Relaxed structures: ZrTiGe2O8

In ZrTiGe2O8, every Ge atom was replaced by Si or Hf. Each began in the structure of ZrTiGe2O8, and the atoms and the lattice relaxed within its symmetry.

ZrTiGe2O8 (C222), relaxed in r2SCAN (our DFT code):
{"group": "C222", "cell": {"a": 5.315, "b": 9.903, "c": 5.323}, "sites": [["Ge", "4k", 0.25, 0.25, 0.7554], ["O", "4g", 0, 0.2096, 0], ["O", "4h", 0, 0.285, 0.5], ["O", "8l", 0.2424, 0.0597, 0.7607], ["Ti", "2a", 0, 0, 0], ["Zr", "2c", 0, 0.5, 0.5]]}

ZrTiGe2O8 (C222), relaxed in GAM (VASP):
{"group": "C222", "cell": {"a": 5.368, "b": 10.096, "c": 5.375}, "sites": [["Ge", "4k", 0.25, 0.25, 0.7555], ["O", "4g", 0, 0.2069, 0], ["O", "4h", 0, 0.2887, 0.5], ["O", "8l", 0.2426, 0.0595, 0.7601], ["Ti", "2a", 0, 0, 0], ["Zr", "2c", 0, 0.5, 0.5]]}

ZrTiGe2O8 (C222), relaxed in r2SCAN+D3(BJ)-ATM (our DFT code):
{"group": "C222", "cell": {"a": 5.308, "b": 9.882, "c": 5.315}, "sites": [["Ge", "4k", 0.25, 0.25, 0.7553], ["O", "4g", 0, 0.2098, 0], ["O", "4h", 0, 0.2847, 0.5], ["O", "8l", 0.2425, 0.0596, 0.7607], ["Ti", "2a", 0, 0, 0], ["Zr", "2c", 0, 0.5, 0.5]]}

ZrTiSi2O8 (C222), relaxed in r2SCAN (our DFT code):
{"group": "C222", "cell": {"a": 5.171, "b": 9.582, "c": 5.178}, "sites": [["O", "4g", 0, 0.2193, 0], ["O", "4h", 0, 0.2775, 0.5], ["O", "8l", 0.2429, 0.0683, 0.7613], ["Si", "4k", 0.25, 0.25, 0.7569], ["Ti", "2a", 0, 0, 0], ["Zr", "2c", 0, 0.5, 0.5]]}

ZrTiSi2O8 (C222), relaxed in PBEsol (our DFT code):
{"group": "C222", "cell": {"a": 5.166, "b": 9.61, "c": 5.173}, "sites": [["O", "4g", 0, 0.2178, 0], ["O", "4h", 0, 0.2784, 0.5], ["O", "8l", 0.2431, 0.068, 0.761], ["Si", "4k", 0.25, 0.25, 0.7561], ["Ti", "2a", 0, 0, 0], ["Zr", "2c", 0, 0.5, 0.5]]}

ZrTiSi2O8 (C222), relaxed in GAM (VASP):
{"group": "C222", "cell": {"a": 5.208, "b": 9.694, "c": 5.215}, "sites": [["O", "4g", 0, 0.2178, 0], ["O", "4h", 0, 0.2798, 0.5], ["O", "8l", 0.2432, 0.0695, 0.7609], ["Si", "4k", 0.25, 0.25, 0.7577], ["Ti", "2a", 0, 0, 0], ["Zr", "2c", 0, 0.5, 0.5]]}

ZrTiSi2O8 (C222), relaxed in r2SCAN+D3(BJ)-ATM (our DFT code):
{"group": "C222", "cell": {"a": 5.162, "b": 9.565, "c": 5.17}, "sites": [["O", "4g", 0, 0.2195, 0], ["O", "4h", 0, 0.2772, 0.5], ["O", "8l", 0.2429, 0.0682, 0.7613], ["Si", "4k", 0.25, 0.25, 0.7568], ["Ti", "2a", 0, 0, 0], ["Zr", "2c", 0, 0.5, 0.5]]}

ZrTiHf2O8 (C222), relaxed in r2SCAN (our DFT code):
{"group": "C222", "cell": {"a": 5.571, "b": 10.372, "c": 5.581}, "sites": [["Hf", "4k", 0.25, 0.25, 0.7552], ["O", "4g", 0, 0.1963, 0], ["O", "4h", 0, 0.2972, 0.5], ["O", "8l", 0.2426, 0.0433, 0.7597], ["Ti", "2a", 0, 0, 0], ["Zr", "2c", 0, 0.5, 0.5]]}

ZrTiHf2O8 (C222), relaxed in GAM (VASP):
{"group": "C222", "cell": {"a": 5.582, "b": 10.521, "c": 5.59}, "sites": [["Hf", "4k", 0.25, 0.25, 0.755], ["O", "4g", 0, 0.1974, 0], ["O", "4h", 0, 0.2983, 0.5], ["O", "8l", 0.2426, 0.0453, 0.7595], ["Ti", "2a", 0, 0, 0], ["Zr", "2c", 0, 0.5, 0.5]]}

ZrTiHf2O8 (C222), relaxed in r2SCAN+D3(BJ)-ATM (our DFT code):
{"group": "C222", "cell": {"a": 5.566, "b": 10.346, "c": 5.575}, "sites": [["Hf", "4k", 0.25, 0.25, 0.7552], ["O", "4g", 0, 0.1965, 0], ["O", "4h", 0, 0.2969, 0.5], ["O", "8l", 0.2427, 0.0431, 0.7597], ["Ti", "2a", 0, 0, 0], ["Zr", "2c", 0, 0.5, 0.5]]}

ZrTiHf2O8 (C222), held on the lattice of ZrTiGe2O8, relaxed in r2SCAN (our DFT code):
{"group": "C222", "cell": {"a": 5.315, "b": 9.903, "c": 5.323}, "sites": [["Hf", "4k", 0.25, 0.25, 0.7554], ["O", "4g", 0, 0.1973, 0], ["O", "4h", 0, 0.2935, 0.5], ["O", "8l", 0.243, 0.0391, 0.7599], ["Ti", "2a", 0, 0, 0], ["Zr", "2c", 0, 0.5, 0.5]]}

ZrTiHf2O8 (C222), held on the lattice of ZrTiGe2O8, relaxed in PBEsol (our DFT code):
{"group": "C222", "cell": {"a": 5.312, "b": 9.957, "c": 5.319}, "sites": [["Hf", "4k", 0.25, 0.25, 0.7553], ["O", "4g", 0, 0.1964, 0], ["O", "4h", 0, 0.2947, 0.5], ["O", "8l", 0.243, 0.04, 0.7598], ["Ti", "2a", 0, 0, 0], ["Zr", "2c", 0, 0.5, 0.5]]}

ZrTiHf2O8 (C222), held on the lattice of ZrTiGe2O8, relaxed in GAM (VASP):
{"group": "C222", "cell": {"a": 5.368, "b": 10.096, "c": 5.375}, "sites": [["Hf", "4k", 0.25, 0.25, 0.7551], ["O", "4g", 0, 0.1976, 0], ["O", "4h", 0, 0.2951, 0.5], ["O", "8l", 0.243, 0.0417, 0.7594], ["Ti", "2a", 0, 0, 0], ["Zr", "2c", 0, 0.5, 0.5]]}

ZrTiHf2O8 (C222), held on the lattice of ZrTiGe2O8, relaxed in r2SCAN+D3(BJ)-ATM (our DFT code):
{"group": "C222", "cell": {"a": 5.308, "b": 9.882, "c": 5.315}, "sites": [["Hf", "4k", 0.25, 0.25, 0.7554], ["O", "4g", 0, 0.1974, 0], ["O", "4h", 0, 0.2933, 0.5], ["O", "8l", 0.243, 0.0389, 0.7599], ["Ti", "2a", 0, 0, 0], ["Zr", "2c", 0, 0.5, 0.5]]}
